Relaxed structures: In5As2Sb3

Films of In5As2Sb3 were cut with (010) or (100) faces. Each has the bulk's composition, and bare surfaces. Indices refer to the conventional cell of the ordered crystal (Imm2). On the cubic axes of the simpler crystal in which As and Sb aren't told apart, (010) is of the type {110} and (100) is of the type {110}. The in-plane lattice was held at the bulk's, and all atoms relaxed.

The (010) surface of In5As2Sb3 (Imm2), 11.2 Å film, relaxed in r2SCAN:
10
Lattice="6.3712 0 0 0 4.5133 0 0 0 22.005" pbc="T T F"
Sb 4.719 2.257 6.209
In 6.086 0 7.15
In 3.235 2.257 8.646
As 1.744 0 8.814
In 0.211 0 11.003
Sb 4.857 2.257 11.003
As 1.744 0 13.191
In 3.235 2.257 13.359
In 6.086 0 14.855
Sb 4.719 2.257 15.796

The (010) surface of In5As2Sb3 (Imm2), 11.2 Å film, relaxed in PBEsol:
10
Lattice="6.3359 0.0001 0 0.0001 4.4928 0 0 0 22.005" pbc="T T F"
Sb 4.688 2.247 6.229
In 6.04 0 7.189
In 3.224 2.246 8.658
As 1.743 0 8.828
In 0.211 0 11.003
Sb 4.832 2.246 11.003
As 1.743 0 13.177
In 3.224 2.246 13.347
In 6.04 0 14.816
Sb 4.688 2.247 15.776

The (100) surface of In5As2Sb3 (Imm2), 9.0 Å film, relaxed in r2SCAN:
40
Lattice="22.5402 0 0 0 6.3712 0 0 0 19.7418" pbc="T T F"
Sb 6.712 4.798 6.081
Sb 11.27 4.755 6.073
Sb 15.829 4.798 6.081
As 2.163 4.833 6.379
As 20.377 4.833 6.379
In 8.978 3.41 7.032
In 13.563 3.41 7.032
In 4.354 3.555 7.029
In 18.186 3.555 7.029
In 0 3.539 7.108
In 6.873 6.262 8.52
In 11.27 6.298 8.465
In 15.668 6.262 8.52
In 2.254 6.089 8.716
In 20.286 6.089 8.716
As 9.055 1.425 8.755
As 13.485 1.425 8.755
Sb 0 1.427 8.938
Sb 4.507 1.439 8.855
Sb 18.033 1.439 8.855
Sb 11.27 4.613 10.804
Sb 6.763 4.624 10.886
Sb 15.777 4.624 10.886
In 9.016 2.903 11.026
In 13.524 2.903 11.026
As 2.215 4.611 10.987
As 20.325 4.611 10.987
In 4.397 3.076 11.221
In 18.143 3.076 11.221
In 0 3.113 11.276
In 11.27 0.354 12.634
In 2.293 0.225 12.71
In 20.248 0.225 12.71
In 6.916 0.369 12.713
In 15.624 0.369 12.713
As 9.107 1.648 13.363
As 13.433 1.648 13.363
Sb 0 1.569 13.668
Sb 4.558 1.612 13.661
Sb 17.982 1.612 13.661

The (100) surface of In5As2Sb3 (Imm2), 9.0 Å film, relaxed in PBEsol:
40
Lattice="22.4277 0 0 0 6.3359 0 0 0 19.7418" pbc="T T F"
Sb 11.214 4.73 6.082
Sb 6.674 4.771 6.092
Sb 15.754 4.771 6.092
As 2.15 4.81 6.382
As 20.277 4.81 6.382
In 8.932 3.407 7.066
In 13.496 3.407 7.066
In 0 3.522 7.144
In 4.331 3.541 7.067
In 18.097 3.541 7.067
In 6.841 6.223 8.52
In 15.587 6.223 8.52
In 11.214 6.261 8.464
In 2.245 6.048 8.718
In 20.183 6.048 8.718
As 9.011 1.413 8.767
As 13.416 1.413 8.767
Sb 4.488 1.424 8.875
Sb 17.94 1.424 8.875
Sb 0 1.412 8.958
Sb 11.214 4.58 10.783
Sb 6.726 4.592 10.867
Sb 15.701 4.592 10.867
In 8.969 2.88 11.024
In 13.459 2.88 11.024
As 2.203 4.581 10.974
As 20.225 4.581 10.974
In 4.373 3.055 11.221
In 18.054 3.055 11.221
In 0 3.093 11.278
In 11.214 0.354 12.598
In 2.282 0.239 12.676
In 20.146 0.239 12.676
In 6.883 0.373 12.675
In 15.545 0.373 12.675
As 9.063 1.642 13.36
As 13.364 1.642 13.36
Sb 4.54 1.603 13.649
Sb 17.888 1.603 13.649
Sb 0 1.563 13.66
